Relaxed structures: LaBrCl2

A uniaxial stress strained LaBrCl2 along [100]. Positive strain is tensile. Indices refer to the conventional cell of the ordered crystal (Pm). On the hexagonal axes of the simpler crystal in which Cl and Br aren't told apart, [100] is of the type <11-20>. The atoms and the rest of the lattice relaxed, so that the only stress is the imposed one.

LaBrCl2 (Pm), relaxed in PBEsol (Quantum ESPRESSO):
{"group": "Pm", "cell": {"a": 7.5, "b": 4.358, "c": 7.592, "beta": 118.74}, "sites": [["Br", "1a", 0.3649, 0, 0.0869], ["Br", "1a", 0.9215, 0, 0.2831], ["Cl", "1a", 0.7005, 0, 0.609], ["Cl", "1b", 0.0823, 0.5, 0.6856], ["Cl", "1b", 0.3212, 0.5, 0.4108], ["Cl", "1b", 0.6011, 0.5, 0.9141], ["La", "1a", 0.3391, 0, 0.6719], ["La", "1b", 0.6694, 0.5, 0.3387]]}

LaBrCl2 (Pm), relaxed in PBE (CP2K):
{"group": "Pm", "cell": {"a": 7.661, "b": 4.44, "c": 7.77, "beta": 118.69}, "sites": [["Br", "1a", 0.3663, 0, 0.0876], ["Br", "1a", 0.9203, 0, 0.284], ["Cl", "1a", 0.7, 0, 0.6068], ["Cl", "1b", 0.0831, 0.5, 0.6851], ["Cl", "1b", 0.3223, 0.5, 0.4129], ["Cl", "1b", 0.5995, 0.5, 0.9119], ["La", "1a", 0.3392, 0, 0.6727], ["La", "1b", 0.6692, 0.5, 0.339]]}

LaBrCl2 (Pm), -3% uniaxial strain along [100], relaxed in PBEsol (Quantum ESPRESSO):
{"group": "Pm", "cell": {"a": 7.276, "b": 4.408, "c": 7.565, "beta": 117.86}, "sites": [["Br", "1a", 0.3585, 0, 0.0863], ["Br", "1a", 0.9259, 0, 0.2822], ["Cl", "1a", 0.701, 0, 0.6051], ["Cl", "1b", 0.0785, 0.5, 0.6864], ["Cl", "1b", 0.3213, 0.5, 0.4149], ["Cl", "1b", 0.6061, 0.5, 0.9151], ["La", "1a", 0.3405, 0, 0.6755], ["La", "1b", 0.6681, 0.5, 0.3344]]}

LaBrCl2 (Pm), -3% uniaxial strain along [100], relaxed in PBE (CP2K):
{"group": "Pm", "cell": {"a": 7.432, "b": 4.493, "c": 7.737, "beta": 117.83}, "sites": [["Br", "1a", 0.3598, 0, 0.0865], ["Br", "1a", 0.9251, 0, 0.2835], ["Cl", "1a", 0.7, 0, 0.6036], ["Cl", "1b", 0.0789, 0.5, 0.6855], ["Cl", "1b", 0.3228, 0.5, 0.4165], ["Cl", "1b", 0.6046, 0.5, 0.9135], ["La", "1a", 0.3409, 0, 0.6762], ["La", "1b", 0.6679, 0.5, 0.3347]]}

LaBrCl2 (Pm), -1.5% uniaxial strain along [100], relaxed in PBEsol (Quantum ESPRESSO):
{"group": "Pm", "cell": {"a": 7.388, "b": 4.382, "c": 7.578, "beta": 118.3}, "sites": [["Br", "1a", 0.3617, 0, 0.0865], ["Br", "1a", 0.9237, 0, 0.2827], ["Cl", "1a", 0.7007, 0, 0.6071], ["Cl", "1b", 0.0804, 0.5, 0.6859], ["Cl", "1b", 0.3213, 0.5, 0.4127], ["Cl", "1b", 0.6036, 0.5, 0.9146], ["La", "1a", 0.3399, 0, 0.6737], ["La", "1b", 0.6686, 0.5, 0.3366]]}

LaBrCl2 (Pm), -1.5% uniaxial strain along [100], relaxed in PBE (CP2K):
{"group": "Pm", "cell": {"a": 7.547, "b": 4.466, "c": 7.751, "beta": 118.26}, "sites": [["Br", "1a", 0.3631, 0, 0.087], ["Br", "1a", 0.9227, 0, 0.2837], ["Cl", "1a", 0.7, 0, 0.6054], ["Cl", "1b", 0.0809, 0.5, 0.6852], ["Cl", "1b", 0.3225, 0.5, 0.4146], ["Cl", "1b", 0.602, 0.5, 0.9128], ["La", "1a", 0.3402, 0, 0.6744], ["La", "1b", 0.6686, 0.5, 0.3369]]}

LaBrCl2 (Pm), +1.5% uniaxial strain along [100], relaxed in PBEsol (Quantum ESPRESSO):
{"group": "Pm", "cell": {"a": 7.608, "b": 4.335, "c": 7.613, "beta": 119.18}, "sites": [["Br", "1b", 0.0873, 0.5, 0.3682], ["Br", "1b", 0.2835, 0.5, 0.9193], ["Cl", "1a", 0.4091, 0, 0.3211], ["Cl", "1a", 0.6853, 0, 0.0842], ["Cl", "1a", 0.9134, 0, 0.5986], ["Cl", "1b", 0.6105, 0.5, 0.7003], ["La", "1a", 0.3407, 0, 0.6702], ["La", "1b", 0.6702, 0.5, 0.3381]]}

LaBrCl2 (Pm), +1.5% uniaxial strain along [100], relaxed in PBE (CP2K):
{"group": "Pm", "cell": {"a": 7.777, "b": 4.413, "c": 7.792, "beta": 119.12}, "sites": [["Br", "1a", 0.3695, 0, 0.0883], ["Br", "1a", 0.918, 0, 0.2842], ["Cl", "1a", 0.7002, 0, 0.6079], ["Cl", "1b", 0.0852, 0.5, 0.6852], ["Cl", "1b", 0.322, 0.5, 0.4116], ["Cl", "1b", 0.597, 0.5, 0.9109], ["La", "1a", 0.338, 0, 0.671], ["La", "1b", 0.6701, 0.5, 0.341]]}

LaBrCl2 (Pm), +3% uniaxial strain along [100], relaxed in PBEsol (Quantum ESPRESSO):
{"group": "Pm", "cell": {"a": 7.625, "b": 4.313, "c": 7.72, "beta": 119.55}, "sites": [["Br", "1a", 0.2835, 0, 0.3713], ["Br", "1a", 0.6334, 0, 0.9171], ["Cl", "1a", 0.0885, 0, 0.7003], ["Cl", "1b", 0.4008, 0.5, 0.0861], ["Cl", "1b", 0.6835, 0.5, 0.5962], ["Cl", "1b", 0.9134, 0.5, 0.3209], ["La", "1a", 0.6683, 0, 0.3368], ["La", "1b", 0.3286, 0.5, 0.6713]]}

LaBrCl2 (Pm), +3% uniaxial strain along [100], relaxed in PBE (CP2K):
{"group": "Pm", "cell": {"a": 7.816, "b": 4.386, "c": 7.892, "beta": 119.52}, "sites": [["Br", "1b", 0.0891, 0.5, 0.3726], ["Br", "1b", 0.2842, 0.5, 0.9157], ["Cl", "1a", 0.4106, 0, 0.3217], ["Cl", "1a", 0.6854, 0, 0.0872], ["Cl", "1a", 0.9098, 0, 0.5945], ["Cl", "1b", 0.6086, 0.5, 0.7006], ["La", "1a", 0.3428, 0, 0.6712], ["La", "1b", 0.6695, 0.5, 0.3365]]}

LaBrCl2 (Pm), +3% uniaxial strain along [100], other dimensions held, relaxed in PBEsol (Quantum ESPRESSO):
{"group": "Pm", "cell": {"a": 7.645, "b": 4.358, "c": 7.726, "beta": 119.46}, "sites": [["Br", "1b", 0.0881, 0.5, 0.3729], ["Br", "1b", 0.2856, 0.5, 0.9172], ["Cl", "1a", 0.4099, 0, 0.3228], ["Cl", "1a", 0.6836, 0, 0.086], ["Cl", "1a", 0.9127, 0, 0.5947], ["Cl", "1b", 0.6091, 0.5, 0.6982], ["La", "1a", 0.3422, 0, 0.671], ["La", "1b", 0.6689, 0.5, 0.3372]]}

LaBrCl2 (Pm), +3% uniaxial strain along [100], other dimensions held, relaxed in PBE (CP2K):
{"group": "Pm", "cell": {"a": 7.826, "b": 4.439, "c": 7.892, "beta": 119.41}, "sites": [["Br", "1b", 0.0892, 0.5, 0.3741], ["Br", "1b", 0.2859, 0.5, 0.9159], ["Cl", "1a", 0.4124, 0, 0.3235], ["Cl", "1a", 0.6836, 0, 0.0871], ["Cl", "1a", 0.91, 0, 0.593], ["Cl", "1b", 0.6066, 0.5, 0.6985], ["La", "1a", 0.3426, 0, 0.671], ["La", "1b", 0.6697, 0.5, 0.3369]]}
